Relaxed structures: Y2CoZn4Pb4

In Y2CoZn4Pb4, every Y atom was replaced by Sc or Lu. Each began in the structure of Y2CoZn4Pb4, and the atoms and the lattice relaxed within its symmetry.

Sc2CoZn4Pb4 (Pmm2), held on the lattice of Y2CoZn4Pb4, relaxed in PBE (VASP):
{"group": "Pmm2", "cell": {"a": 4.437, "b": 4.552, "c": 12.197}, "sites": [["Co", "1a", 0, 0, 0.9883], ["Pb", "1b", 0, 0.5, 0.116], ["Pb", "1b", 0, 0.5, 0.8625], ["Pb", "1c", 0.5, 0, 0.5194], ["Pb", "1d", 0.5, 0.5, 0.3178], ["Sc", "1a", 0, 0, 0.3047], ["Sc", "1a", 0, 0, 0.7013], ["Zn", "1b", 0, 0.5, 0.5328], ["Zn", "1c", 0.5, 0, 0.0909], ["Zn", "1c", 0.5, 0, 0.8741], ["Zn", "1d", 0.5, 0.5, 0.6922]]}
